Relaxed structures: HfNbCN

In HfNbCN, one Nb atom in 7 was replaced by Zr, Ta or W. All runs used one cell of 28 atoms, in which the atoms and the lattice relaxed.

Zr substituting for Nb in HfNbCN (R3m), 1 in 7, relaxed in r2SCAN:
{"group": "R3", "cell": {"a": 8.455, "c": 15.792}, "sites": [["C", "3a", 0, 0, 0.6089], ["C", "9b", 0.0467, 0.8088, 0.2732], ["C", "9b", 0.1408, 0.4261, 0.6061], ["Hf", "3a", 0, 0, 0.3557], ["Hf", "9b", 0.0472, 0.8082, 0.022], ["Hf", "9b", 0.1439, 0.4272, 0.3548], ["N", "3a", 0, 0, 0.1058], ["N", "9b", 0.0501, 0.8087, 0.7736], ["N", "9b", 0.1426, 0.4283, 0.1066], ["Nb", "9b", 0.0448, 0.8147, 0.5273], ["Nb", "9b", 0.1459, 0.4353, 0.861], ["Zr", "3a", 0, 0, 0.8558]]}

Ta substituting for Nb in HfNbCN (R3m), 1 in 7, relaxed in r2SCAN:
{"group": "R3", "cell": {"a": 8.427, "c": 15.721}, "sites": [["C", "3a", 0, 0, 0.6075], ["C", "9b", 0.0473, 0.8087, 0.2731], ["C", "9b", 0.1449, 0.4318, 0.605], ["Hf", "3a", 0, 0, 0.355], ["Hf", "9b", 0.0472, 0.8077, 0.0222], ["Hf", "9b", 0.1418, 0.4281, 0.3542], ["N", "3a", 0, 0, 0.1061], ["N", "9b", 0.0469, 0.8127, 0.7751], ["N", "9b", 0.1425, 0.4283, 0.1068], ["Nb", "9b", 0.0458, 0.8123, 0.5268], ["Nb", "9b", 0.1454, 0.4334, 0.8605], ["Ta", "3a", 0, 0, 0.8601]]}

W substituting for Nb in HfNbCN (R3m), 1 in 7, relaxed in r2SCAN:
{"group": "R3", "cell": {"a": 8.416, "c": 15.682}, "sites": [["C", "3a", 0, 0, 0.8232], ["C", "9b", 0.0473, 0.2363, 0.4895], ["C", "9b", 0.1431, 0.7147, 0.8227], ["Hf", "3a", 0, 0, 0.0739], ["Hf", "9b", 0.0465, 0.238, 0.7406], ["Hf", "9b", 0.1434, 0.7148, 0.074], ["N", "3a", 0, 0, 0.3212], ["N", "9b", 0.0483, 0.2384, 0.9881], ["N", "9b", 0.1449, 0.7125, 0.3207], ["Nb", "9b", 0.0484, 0.2392, 0.2353], ["Nb", "9b", 0.1418, 0.7147, 0.5686], ["W", "3a", 0, 0, 0.5634]]}

W substituting for Nb in HfNbCN (R3m), 1 in 7, relaxed in PBEsol:
{"group": "R3", "cell": {"a": 8.364, "c": 15.566}, "sites": [["C", "3a", 0, 0, 0.8233], ["C", "9b", 0.0471, 0.2359, 0.4899], ["C", "9b", 0.143, 0.7146, 0.823], ["Hf", "3a", 0, 0, 0.0733], ["Hf", "9b", 0.0464, 0.2382, 0.7404], ["Hf", "9b", 0.143, 0.7146, 0.0733], ["N", "3a", 0, 0, 0.3208], ["N", "9b", 0.0481, 0.2384, 0.9876], ["N", "9b", 0.1452, 0.7124, 0.3202], ["Nb", "9b", 0.0483, 0.2387, 0.2358], ["Nb", "9b", 0.1425, 0.7146, 0.5691], ["W", "3a", 0, 0, 0.5644]]}
